Relaxed structures: Zr4O

In Zr4O, every Zr atom was replaced by Ti, Sn or Hf. Each began in the structure of Zr4O, and the atoms and the lattice relaxed within its symmetry.

Zr4O (Pm-3m), relaxed in rev-vdW-DF2 (VASP):
{"group": "Pm-3m", "cell": {"a": 4.526}, "sites": [["O", "1b", 0.5, 0.5, 0.5], ["Zr", "1a", 0, 0, 0], ["Zr", "3c", 0, 0.5, 0.5]]}

Zr4O (Pm-3m), relaxed in TM (VASP):
{"group": "Pm-3m", "cell": {"a": 4.539}, "sites": [["O", "1b", 0.5, 0.5, 0.5], ["Zr", "1a", 0, 0, 0], ["Zr", "3c", 0, 0.5, 0.5]]}

Zr4O (Pm-3m), relaxed in r2SCAN+rVV10 (our DFT code):
{"group": "Pm-3m", "cell": {"a": 4.539}, "sites": [["O", "1b", 0.5, 0.5, 0.5], ["Zr", "1a", 0, 0, 0], ["Zr", "3c", 0, 0.5, 0.5]]}

Zr4O (Pm-3m), relaxed in HSE06 (our DFT code):
{"group": "Pm-3m", "cell": {"a": 4.541}, "sites": [["O", "1b", 0.5, 0.5, 0.5], ["Zr", "1a", 0, 0, 0], ["Zr", "3c", 0, 0.5, 0.5]]}

Ti4O (Pm-3m), relaxed in TM (VASP):
{"group": "Pm-3m", "cell": {"a": 4.15}, "sites": [["O", "1b", 0.5, 0.5, 0.5], ["Ti", "1a", 0, 0, 0], ["Ti", "3c", 0, 0.5, 0.5]]}

Ti4O (Pm-3m), relaxed in r2SCAN+rVV10 (our DFT code):
{"group": "Pm-3m", "cell": {"a": 4.138}, "sites": [["O", "1b", 0.5, 0.5, 0.5], ["Ti", "1a", 0, 0, 0], ["Ti", "3c", 0, 0.5, 0.5]]}

Ti4O (Pm-3m), relaxed in HSE06 (our DFT code):
{"group": "Pm-3m", "cell": {"a": 4.131}, "sites": [["O", "1b", 0.5, 0.5, 0.5], ["Ti", "1a", 0, 0, 0], ["Ti", "3c", 0, 0.5, 0.5]]}

Sn4O (Pm-3m), unstable to distortion according to a learned potential, relaxed in PBEsol (our DFT code):
{"group": "Pm-3m", "cell": {"a": 4.843}, "sites": [["O", "1b", 0.5, 0.5, 0.5], ["Sn", "1a", 0, 0, 0], ["Sn", "3c", 0, 0.5, 0.5]]}

Sn4O (Pm-3m), unstable to distortion according to a learned potential, relaxed in TM (VASP):
{"group": "Pm-3m", "cell": {"a": 4.814}, "sites": [["O", "1b", 0.5, 0.5, 0.5], ["Sn", "1a", 0, 0, 0], ["Sn", "3c", 0, 0.5, 0.5]]}

Sn4O (Pm-3m), unstable to distortion according to a learned potential, relaxed in r2SCAN+rVV10 (our DFT code):
{"group": "Pm-3m", "cell": {"a": 4.856}, "sites": [["O", "1b", 0.5, 0.5, 0.5], ["Sn", "1a", 0, 0, 0], ["Sn", "3c", 0, 0.5, 0.5]]}

Sn4O (Pm-3m), unstable to distortion according to a learned potential, relaxed in HSE06 (our DFT code):
{"group": "Pm-3m", "cell": {"a": 4.873}, "sites": [["O", "1b", 0.5, 0.5, 0.5], ["Sn", "1a", 0, 0, 0], ["Sn", "3c", 0, 0.5, 0.5]]}

Hf4O (Pm-3m), relaxed in rev-vdW-DF2 (VASP):
{"group": "Pm-3m", "cell": {"a": 4.469}, "sites": [["Hf", "1a", 0, 0, 0], ["Hf", "3c", 0, 0.5, 0.5], ["O", "1b", 0.5, 0.5, 0.5]]}

Hf4O (Pm-3m), relaxed in TM (VASP):
{"group": "Pm-3m", "cell": {"a": 4.466}, "sites": [["Hf", "1a", 0, 0, 0], ["Hf", "3c", 0, 0.5, 0.5], ["O", "1b", 0.5, 0.5, 0.5]]}

Hf4O (Pm-3m), relaxed in HSE06 (our DFT code):
{"group": "Pm-3m", "cell": {"a": 4.51}, "sites": [["Hf", "1a", 0, 0, 0], ["Hf", "3c", 0, 0.5, 0.5], ["O", "1b", 0.5, 0.5, 0.5]]}

Ti4O (Pm-3m), held on the lattice of Zr4O, relaxed in TM (VASP):
{"group": "Pm-3m", "cell": {"a": 4.539}, "sites": [["O", "1b", 0.5, 0.5, 0.5], ["Ti", "1a", 0, 0, 0], ["Ti", "3c", 0, 0.5, 0.5]]}

Ti4O (Pm-3m), held on the lattice of Zr4O, relaxed in r2SCAN+rVV10 (our DFT code):
{"group": "Pm-3m", "cell": {"a": 4.539}, "sites": [["O", "1b", 0.5, 0.5, 0.5], ["Ti", "1a", 0, 0, 0], ["Ti", "3c", 0, 0.5, 0.5]]}

Ti4O (Pm-3m), held on the lattice of Zr4O, relaxed in HSE06 (our DFT code):
{"group": "Pm-3m", "cell": {"a": 4.541}, "sites": [["O", "1b", 0.5, 0.5, 0.5], ["Ti", "1a", 0, 0, 0], ["Ti", "3c", 0, 0.5, 0.5]]}
